Relaxed structures from a DFT study of Ti on W's site in WO3 (P21/c)

They can include metastable forms and reference structures, such as a clean host or a free molecule. Learned potentials proposed many of the starting structures, and made any amorphous part.

A periodic cell (O48TiW15, charge -1, net moment 1 μB), relaxed in DD-RSH-CAM:
64
Lattice="0 -10.3897 0 10.5708 0 0.0118 5.0934 -5.1948 7.7434" pbc="T T T"
O 3.965 -6.698 0.021
O 9.183 -6.651 0.019
O 9.273 -1.499 0.013
W 1.259 -3.992 1.649
O 5.117 -10.251 1.739
W 6.538 -9.181 1.654
O 10.41 -5.065 1.738
O 5.137 -5.048 1.745
W 6.529 -3.93 1.661
O 2.535 -10.491 1.762
O 7.78 -10.465 1.798
O 10.36 -10.287 1.787
O 2.515 -5.28 1.773
O 7.807 -5.238 1.823
Ti 11.783 -9.206 1.879
O 10.634 -7.64 1.974
O 5.368 -2.427 2.002
O 2.732 -7.888 2.135
O 7.97 -7.882 2.116
O 5.405 -7.639 2.076
O 2.704 -2.721 2.121
O 7.988 -2.655 2.081
O 10.679 -2.481 2.104
W 3.849 -11.737 2.183
W 9.254 -11.742 2.207
W 3.912 -6.607 2.197
W 9.194 -6.587 2.186
O 6.469 -9.308 3.837
O 11.76 -4.129 3.848
O 6.449 -4.046 3.822
O 3.92 -11.501 3.903
O 9.203 -11.482 3.92
O 11.73 -9.293 3.875
O 3.912 -6.275 3.904
O 9.228 -6.311 3.901
W 6.458 -8.995 5.533
W 6.487 -3.803 5.531
W 11.753 -3.803 5.543
O 7.676 -12.867 5.599
O 12.959 -12.88 5.605
W 11.752 -8.992 5.579
O 4.97 -7.965 5.638
O 7.65 -7.673 5.607
O 12.94 -7.67 5.626
O 10.274 -13.147 5.653
O 10.251 -7.957 5.685
O 5.004 -13.157 5.758
O 7.884 -10.294 5.942
O 13.171 -10.292 5.912
O 7.872 -5.094 5.923
O 5.281 -10.538 5.986
O 10.568 -10.534 6.001
O 5.285 -5.338 5.95
O 10.557 -5.337 5.994
O 13.164 -5.103 5.953
W 9.13 -11.597 6.064
W 14.417 -11.6 6.064
W 9.137 -6.414 6.051
W 14.427 -6.396 6.058
O 6.498 -14.116 7.688
O 11.709 -14.084 7.688
O 6.423 -8.882 7.687
O 11.729 -8.894 7.683
O 9.029 -6.692 7.746

A periodic cell (O48TiW15, charge -2), relaxed in DD-RSH-CAM:
64
Lattice="0 -10.3897 0 10.5708 0 0.0118 5.0934 -5.1948 7.7434" pbc="T T T"
O 3.997 -6.685 0.029
O 9.219 -6.681 0.031
O 3.965 -1.528 0.017
O 9.264 -1.53 0.02
Ti 1.247 -9.176 1.595
W 6.544 -9.179 1.665
W 1.264 -3.987 1.662
W 6.536 -3.924 1.708
O 2.55 -10.523 1.763
O 7.786 -10.457 1.795
O 5.127 -10.254 1.756
O 10.363 -10.302 1.751
O 2.504 -5.291 1.77
O 7.802 -5.228 1.834
O 10.406 -5.063 1.752
O 5.127 -5.049 1.798
O 2.736 -7.887 2.068
O 7.959 -7.872 2.116
O 5.401 -7.646 2.1
O 10.622 -7.636 2.065
O 2.707 -2.743 2.139
O 7.994 -2.638 2.098
O 10.684 -2.488 2.124
O 5.368 -2.426 2.079
W 3.841 -11.731 2.203
W 9.277 -11.722 2.212
W 3.917 -6.605 2.2
W 9.212 -6.59 2.21
O 6.484 -9.316 3.846
O 3.881 -11.462 3.921
O 9.209 -11.464 3.93
O 11.763 -9.306 3.865
O 3.875 -6.301 3.911
O 9.203 -6.292 3.923
O 6.484 -4.066 3.909
O 11.767 -4.138 3.859
W 6.459 -9.001 5.543
W 11.739 -9.002 5.541
O 12.938 -12.876 5.632
O 4.978 -7.97 5.639
O 7.656 -7.687 5.625
O 12.945 -7.68 5.642
W 6.455 -3.778 5.636
W 11.746 -3.812 5.556
O 10.266 -13.155 5.654
O 4.953 -13.132 5.658
O 7.676 -12.852 5.653
O 10.252 -7.962 5.652
O 7.903 -5.116 5.936
O 5.285 -10.536 5.998
O 10.576 -10.54 5.998
O 7.89 -10.291 5.963
O 13.167 -10.294 5.961
O 5.267 -5.362 5.956
O 10.58 -5.345 6.006
O 13.166 -5.099 5.974
W 9.134 -11.599 6.067
W 14.41 -11.596 6.072
W 9.134 -6.408 6.064
W 14.408 -6.413 6.066
O 6.416 -14.12 7.624
O 11.699 -14.075 7.698
O 6.418 -8.878 7.699
O 11.69 -8.885 7.731
